Relaxed structures: Sr2CaTi2O7

Biaxial strain was applied to Sr2CaTi2O7 in the (100) plane. Positive strain is tensile. The atoms and the rest of the lattice relaxed, so that the only stress is the imposed one.

Sr2CaTi2O7 (I4mm), +0.75% biaxial strain in the (100) plane, relaxed in PBE (VASP):
{"group": "Imm2", "cell": {"a": 3.903, "b": 3.95, "c": 20.305}, "sites": [["Ca", "2a", 0, 0, 0.3163], ["O", "2a", 0, 0, 0.0001], ["O", "2a", 0, 0, 0.1981], ["O", "2a", 0, 0, 0.805], ["O", "2b", 0, 0.5, 0.0976], ["O", "2b", 0, 0.5, 0.4005], ["O", "2b", 0, 0.5, 0.5978], ["O", "2b", 0, 0.5, 0.9002], ["Sr", "2a", 0, 0, 0.4998], ["Sr", "2a", 0, 0, 0.6862], ["Ti", "2a", 0, 0, 0.0991], ["Ti", "2a", 0, 0, 0.8993]]}

Sr2CaTi2O7 (I4mm), +1.5% biaxial strain in the (100) plane, relaxed in PBE (VASP):
{"group": "Imm2", "cell": {"a": 3.887, "b": 3.98, "c": 20.456}, "sites": [["Ca", "2b", 0, 0.5, 0.3164], ["O", "2a", 0, 0, 0.0975], ["O", "2a", 0, 0, 0.4007], ["O", "2a", 0, 0, 0.5979], ["O", "2a", 0, 0, 0.9], ["O", "2b", 0, 0.5, 0.0001], ["O", "2b", 0, 0.5, 0.1976], ["O", "2b", 0, 0.5, 0.8054], ["Sr", "2b", 0, 0.5, 0.4999], ["Sr", "2b", 0, 0.5, 0.6863], ["Ti", "2b", 0, 0.5, 0.0989], ["Ti", "2b", 0, 0.5, 0.8993]]}

Sr2CaTi2O7 (I4mm), +2.25% biaxial strain in the (100) plane, relaxed in PBE (VASP):
{"group": "Imm2", "cell": {"a": 3.872, "b": 4.009, "c": 20.607}, "sites": [["Ca", "2b", 0, 0.5, 0.3167], ["O", "2a", 0, 0, 0.0974], ["O", "2a", 0, 0, 0.4009], ["O", "2a", 0, 0, 0.5979], ["O", "2a", 0, 0, 0.8997], ["O", "2b", 0, 0.5, 0.0001], ["O", "2b", 0, 0.5, 0.1971], ["O", "2b", 0, 0.5, 0.8058], ["Sr", "2b", 0, 0.5, 0.5], ["Sr", "2b", 0, 0.5, 0.6863], ["Ti", "2b", 0, 0.5, 0.0988], ["Ti", "2b", 0, 0.5, 0.8993]]}

Sr2CaTi2O7 (I4mm), +2.25% biaxial strain in the (100) plane, other dimensions held, relaxed in PBE (VASP):
{"group": "Imm2", "cell": {"a": 3.921, "b": 4.009, "c": 20.607}, "sites": [["Ca", "2b", 0, 0.5, 0.3174], ["O", "2a", 0, 0, 0.0974], ["O", "2a", 0, 0, 0.4005], ["O", "2a", 0, 0, 0.5977], ["O", "2a", 0, 0, 0.8999], ["O", "2b", 0, 0.5, 0.1967], ["O", "2b", 0, 0.5, 0.806], ["O", "2b", 0, 0.5, 0], ["Sr", "2b", 0, 0.5, 0.5002], ["Sr", "2b", 0, 0.5, 0.686], ["Ti", "2b", 0, 0.5, 0.0989], ["Ti", "2b", 0, 0.5, 0.8994]]}
